Relaxed structures: Ti2AlN

In Ti2AlN, one Ti atom in 14 (site 2 of 2) was replaced by V or Nb. All runs used one cell of 28 atoms, in which the atoms and the lattice relaxed.

Ti2AlN (R3m), relaxed in r2SCAN:
{"group": "R3m", "cell": {"a": 2.968, "c": 20.569}, "sites": [["Al", "3a", 0, 0, 0.4424], ["N", "3a", 0, 0, 0.6104], ["Ti", "3a", 0, 0, 0.2195], ["Ti", "3a", 0, 0, 0]]}

Ti2AlN (R3m), relaxed in PBEsol:
{"group": "R3m", "cell": {"a": 2.955, "c": 20.437}, "sites": [["Al", "3a", 0, 0, 0.4425], ["N", "3a", 0, 0, 0.6103], ["Ti", "3a", 0, 0, 0.2199], ["Ti", "3a", 0, 0, 0.9996]]}

Ti2AlN (R3m), relaxed in r2SCAN+SOC:
{"group": "R3m", "cell": {"a": 2.967, "c": 20.573}, "sites": [["Al", "3a", 0, 0, 0.4424], ["N", "3a", 0, 0, 0.6104], ["Ti", "3a", 0, 0, 0.2195], ["Ti", "3a", 0, 0, 0]]}

V substituting for Ti (site 2 of 2) in Ti2AlN (R3m), 1 in 14, relaxed in r2SCAN:
{"group": "R3", "cell": {"a": 7.818, "c": 20.54}, "sites": [["Al", "3a", 0, 0, 0.9859], ["Al", "9b", 0.0503, 0.8115, 0.653], ["Al", "9b", 0.147, 0.4334, 0.9852], ["N", "3a", 0, 0, 0.8183], ["N", "9b", 0.0479, 0.8095, 0.485], ["N", "9b", 0.1443, 0.4301, 0.8184], ["Ti", "3a", 0, 0, 0.4294], ["Ti", "9b", 0.0479, 0.8102, 0.0951], ["Ti", "9b", 0.048, 0.8082, 0.8759], ["Ti", "9b", 0.1422, 0.4281, 0.4285], ["Ti", "9b", 0.1429, 0.4266, 0.2096], ["V", "3a", 0, 0, 0.2082]]}

V substituting for Ti (site 2 of 2) in Ti2AlN (R3m), 1 in 14, relaxed in PBEsol:
{"group": "R3", "cell": {"a": 7.788, "c": 20.393}, "sites": [["Al", "3a", 0, 0, 0.9858], ["Al", "9b", 0.0501, 0.8114, 0.6529], ["Al", "9b", 0.1469, 0.4333, 0.9851], ["N", "3a", 0, 0, 0.8184], ["N", "9b", 0.048, 0.8097, 0.4852], ["N", "9b", 0.1444, 0.4303, 0.8187], ["Ti", "3a", 0, 0, 0.4296], ["Ti", "9b", 0.0478, 0.8083, 0.8756], ["Ti", "9b", 0.0479, 0.81, 0.0954], ["Ti", "9b", 0.142, 0.4282, 0.4289], ["Ti", "9b", 0.143, 0.427, 0.2092], ["V", "3a", 0, 0, 0.2072]]}

V substituting for Ti (site 2 of 2) in Ti2AlN (R3m), 1 in 14, relaxed in r2SCAN+SOC:
{"group": "R3", "cell": {"a": 7.818, "c": 20.539}, "sites": [["Al", "3a", 0, 0, 0.4145], ["Al", "9b", 0.0503, 0.8115, 0.0815], ["Al", "9b", 0.147, 0.4334, 0.4138], ["N", "3a", 0, 0, 0.2469], ["N", "9b", 0.0479, 0.8095, 0.9136], ["N", "9b", 0.1443, 0.4301, 0.247], ["Ti", "3a", 0, 0, 0.858], ["Ti", "9b", 0.0479, 0.8102, 0.5236], ["Ti", "9b", 0.048, 0.8082, 0.3045], ["Ti", "9b", 0.1422, 0.4281, 0.857], ["Ti", "9b", 0.1429, 0.4266, 0.6382], ["V", "3a", 0, 0, 0.6368]]}

Nb substituting for Ti (site 2 of 2) in Ti2AlN (R3m), 1 in 14, relaxed in r2SCAN:
{"group": "R3", "cell": {"a": 7.858, "c": 20.641}, "sites": [["Al", "3a", 0, 0, 0.9861], ["Al", "9b", 0.0468, 0.8089, 0.6527], ["Al", "9b", 0.1398, 0.4244, 0.9869], ["N", "3a", 0, 0, 0.8179], ["N", "9b", 0.0475, 0.8094, 0.4847], ["N", "9b", 0.1404, 0.4256, 0.8168], ["Nb", "3a", 0, 0, 0.2129], ["Ti", "3a", 0, 0, 0.4287], ["Ti", "9b", 0.0467, 0.809, 0.8756], ["Ti", "9b", 0.0475, 0.8096, 0.0952], ["Ti", "9b", 0.1433, 0.4291, 0.2091], ["Ti", "9b", 0.1439, 0.4287, 0.4284]]}

Nb substituting for Ti (site 2 of 2) in Ti2AlN (R3m), 1 in 14, relaxed in PBEsol:
{"group": "R3", "cell": {"a": 7.827, "c": 20.5}, "sites": [["Al", "3a", 0, 0, 0.2718], ["Al", "9b", 0.047, 0.8091, 0.9384], ["Al", "9b", 0.1403, 0.425, 0.2725], ["N", "3a", 0, 0, 0.1037], ["N", "9b", 0.0475, 0.8095, 0.7706], ["N", "9b", 0.1403, 0.4256, 0.1029], ["Nb", "3a", 0, 0, 0.4978], ["Ti", "3a", 0, 0, 0.7148], ["Ti", "9b", 0.0467, 0.8092, 0.1609], ["Ti", "9b", 0.0475, 0.8094, 0.3812], ["Ti", "9b", 0.1432, 0.4293, 0.4944], ["Ti", "9b", 0.1439, 0.4287, 0.7144]]}

Nb substituting for Ti (site 2 of 2) in Ti2AlN (R3m), 1 in 14, relaxed in r2SCAN+SOC:
{"group": "R3", "cell": {"a": 7.859, "c": 20.64}, "sites": [["Al", "3a", 0, 0, 0.2719], ["Al", "9b", 0.0469, 0.809, 0.9385], ["Al", "9b", 0.1398, 0.4244, 0.2727], ["N", "3a", 0, 0, 0.1036], ["N", "9b", 0.0475, 0.8094, 0.7704], ["N", "9b", 0.1403, 0.4256, 0.1025], ["Nb", "3a", 0, 0, 0.4986], ["Ti", "3a", 0, 0, 0.7144], ["Ti", "9b", 0.0467, 0.809, 0.1613], ["Ti", "9b", 0.0475, 0.8095, 0.3809], ["Ti", "9b", 0.1433, 0.4291, 0.4948], ["Ti", "9b", 0.1439, 0.4287, 0.7141]]}
